Relaxed structures: InGeS3

Hydrostatic pressure was applied to InGeS3. The atoms and the lattice relaxed at each pressure.

InGeS3 (C2/m), relaxed in rev-vdW-DF2 (VASP):
{"group": "C2/m", "cell": {"a": 12.304, "b": 3.661, "c": 10.136, "beta": 90.09}, "sites": [["Ge", "4i", 0.1028, 0.5, 0.8029], ["In", "4i", 0.0946, 0, 0.4237], ["S", "4i", 0.0773, 0.5, 0.2365], ["S", "4i", 0.1479, 0, 0.9277], ["S", "4i", 0.1906, 0.5, 0.6095]]}

InGeS3 (C2/m), at 0.5 GPa, relaxed in r2SCAN+D3(BJ) (VASP):
{"group": "C2/m", "cell": {"a": 12.247, "b": 3.62, "c": 10.018, "beta": 90.39}, "sites": [["Ge", "4i", 0.1009, 0.5, 0.8024], ["In", "4i", 0.0953, 0, 0.4263], ["S", "4i", 0.0775, 0.5, 0.2382], ["S", "4i", 0.1461, 0, 0.9266], ["S", "4i", 0.1904, 0.5, 0.6108]]}

InGeS3 (C2/m), at 0.5 GPa, relaxed in rev-vdW-DF2 (VASP):
{"group": "C2/m", "cell": {"a": 12.254, "b": 3.654, "c": 10.035, "beta": 90.03}, "sites": [["Ge", "4i", 0.1023, 0.5, 0.1943], ["In", "4i", 0.0947, 0, 0.5772], ["S", "4i", 0.0783, 0.5, 0.766], ["S", "4i", 0.1478, 0, 0.0685], ["S", "4i", 0.1904, 0.5, 0.3896]]}

InGeS3 (C2/m), at 1 GPa, relaxed in r2SCAN+D3(BJ) (VASP):
{"group": "C2/m", "cell": {"a": 12.21, "b": 3.614, "c": 9.936, "beta": 90.33}, "sites": [["Ge", "4i", 0.1004, 0.5, 0.8045], ["In", "4i", 0.0955, 0, 0.4259], ["S", "4i", 0.0784, 0.5, 0.2364], ["S", "4i", 0.146, 0, 0.9294], ["S", "4i", 0.1902, 0.5, 0.6114]]}

InGeS3 (C2/m), at 1 GPa, relaxed in rev-vdW-DF2 (VASP):
{"group": "C2/m", "cell": {"a": 12.203, "b": 3.647, "c": 9.961, "beta": 90.15}, "sites": [["Ge", "4i", 0.1021, 0.5, 0.1922], ["In", "4i", 0.0947, 0, 0.578], ["S", "4i", 0.0791, 0.5, 0.768], ["S", "4i", 0.1478, 0, 0.0657], ["S", "4i", 0.1902, 0.5, 0.389]]}

InGeS3 (C2/m), at 1.5 GPa, relaxed in r2SCAN+D3(BJ) (VASP):
{"group": "C2/m", "cell": {"a": 12.174, "b": 3.607, "c": 9.869, "beta": 90.28}, "sites": [["Ge", "4i", 0.1001, 0.5, 0.8062], ["In", "4i", 0.0955, 0, 0.4255], ["S", "4i", 0.0791, 0.5, 0.2348], ["S", "4i", 0.146, 0, 0.9317], ["S", "4i", 0.19, 0.5, 0.6119]]}

InGeS3 (C2/m), at 1.5 GPa, relaxed in rev-vdW-DF2 (VASP):
{"group": "C2/m", "cell": {"a": 12.164, "b": 3.641, "c": 9.888, "beta": 90.17}, "sites": [["Ge", "4i", 0.1017, 0.5, 0.1903], ["In", "4i", 0.0947, 0, 0.5784], ["S", "4i", 0.0799, 0.5, 0.7696], ["S", "4i", 0.1477, 0, 0.0631], ["S", "4i", 0.19, 0.5, 0.3885]]}
